Relaxed structures: PbSi5

A uniaxial stress strained PbSi5 along [100]. Positive strain is tensile. The atoms and the rest of the lattice relaxed, so that the only stress is the imposed one.

PbSi5 (Fmm2), -1% uniaxial strain along [100], relaxed in r2SCAN (VASP):
{"group": "Fmm2", "cell": {"a": 3.938, "b": 9.647, "c": 30.342}, "sites": [["Pb", "4a", 0, 0, 0.3968], ["Pb", "4a", 0, 0, 0.7226], ["Si", "4a", 0, 0, 0.0604], ["Si", "4a", 0, 0, 0.2788], ["Si", "4a", 0, 0, 0.6038], ["Si", "4a", 0, 0, 0.9533], ["Si", "8c", 0, 0.1804, 0.0065], ["Si", "8c", 0, 0.1835, 0.3299], ["Si", "8c", 0, 0.1835, 0.6557]]}

PbSi5 (Fmm2), -1% uniaxial strain along [100], relaxed in PBEsol (VASP):
{"group": "Fmm2", "cell": {"a": 3.925, "b": 9.65, "c": 30.35}, "sites": [["Pb", "4a", 0, 0, 0.3967], ["Pb", "4a", 0, 0, 0.7222], ["Si", "4a", 0, 0, 0.0604], ["Si", "4a", 0, 0, 0.2789], ["Si", "4a", 0, 0, 0.6037], ["Si", "4a", 0, 0, 0.9537], ["Si", "8c", 0, 0.1804, 0.0067], ["Si", "8c", 0, 0.1831, 0.33], ["Si", "8c", 0, 0.1833, 0.6555]]}

PbSi5 (Fmm2), -2% uniaxial strain along [100], relaxed in r2SCAN (VASP):
{"group": "Fmm2", "cell": {"a": 3.898, "b": 9.671, "c": 30.432}, "sites": [["Pb", "4a", 0, 0, 0.3966], ["Pb", "4a", 0, 0, 0.7223], ["Si", "4a", 0, 0, 0.0603], ["Si", "4a", 0, 0, 0.2791], ["Si", "4a", 0, 0, 0.6039], ["Si", "4a", 0, 0, 0.9537], ["Si", "8c", 0, 0.18, 0.0066], ["Si", "8c", 0, 0.183, 0.3299], ["Si", "8c", 0, 0.1831, 0.6556]]}

PbSi5 (Fmm2), -2% uniaxial strain along [100], relaxed in PBEsol (VASP):
{"group": "Fmm2", "cell": {"a": 3.886, "b": 9.688, "c": 30.467}, "sites": [["Pb", "4a", 0, 0, 0.3963], ["Pb", "4a", 0, 0, 0.7217], ["Si", "4a", 0, 0, 0.0603], ["Si", "4a", 0, 0, 0.2793], ["Si", "4a", 0, 0, 0.6038], ["Si", "4a", 0, 0, 0.9543], ["Si", "8c", 0, 0.1799, 0.007], ["Si", "8c", 0, 0.1827, 0.3299], ["Si", "8c", 0, 0.1828, 0.6553]]}

PbSi5 (Fmm2), -3% uniaxial strain along [100], relaxed in r2SCAN (VASP):
{"group": "Fmm2", "cell": {"a": 3.859, "b": 9.704, "c": 30.534}, "sites": [["Pb", "4a", 0, 0, 0.3964], ["Pb", "4a", 0, 0, 0.7219], ["Si", "4a", 0, 0, 0.0602], ["Si", "4a", 0, 0, 0.2794], ["Si", "4a", 0, 0, 0.604], ["Si", "4a", 0, 0, 0.9542], ["Si", "8c", 0, 0.1795, 0.0068], ["Si", "8c", 0, 0.1826, 0.3298], ["Si", "8c", 0, 0.1826, 0.6554]]}

PbSi5 (Fmm2), -3% uniaxial strain along [100], relaxed in PBEsol (VASP):
{"group": "Fmm2", "cell": {"a": 3.846, "b": 9.726, "c": 30.594}, "sites": [["Pb", "4a", 0, 0, 0.396], ["Pb", "4a", 0, 0, 0.7212], ["Si", "4a", 0, 0, 0.0601], ["Si", "4a", 0, 0, 0.2797], ["Si", "4a", 0, 0, 0.6039], ["Si", "4a", 0, 0, 0.955], ["Si", "8c", 0, 0.1794, 0.0072], ["Si", "8c", 0, 0.1823, 0.3298], ["Si", "8c", 0, 0.1825, 0.655]]}

PbSi5 (Fmm2), -3% uniaxial strain along [100], other dimensions held, relaxed in r2SCAN (VASP):
{"group": "Fmm2", "cell": {"a": 3.859, "b": 9.623, "c": 30.248}, "sites": [["Pb", "4a", 0, 0, 0.3965], ["Pb", "4a", 0, 0, 0.7222], ["Si", "4a", 0, 0, 0.0602], ["Si", "4a", 0, 0, 0.2791], ["Si", "4a", 0, 0, 0.6039], ["Si", "4a", 0, 0, 0.9538], ["Si", "8c", 0, 0.18, 0.0065], ["Si", "8c", 0, 0.1828, 0.3299], ["Si", "8c", 0, 0.1829, 0.6557]]}

PbSi5 (Fmm2), -3% uniaxial strain along [100], other dimensions held, relaxed in PBEsol (VASP):
{"group": "Fmm2", "cell": {"a": 3.846, "b": 9.616, "c": 30.248}, "sites": [["Pb", "4a", 0, 0, 0.3962], ["Pb", "4a", 0, 0, 0.7217], ["Si", "4a", 0, 0, 0.0602], ["Si", "4a", 0, 0, 0.2794], ["Si", "4a", 0, 0, 0.6038], ["Si", "4a", 0, 0, 0.9543], ["Si", "8c", 0, 0.18, 0.0069], ["Si", "8c", 0, 0.1826, 0.3299], ["Si", "8c", 0, 0.1827, 0.6554]]}
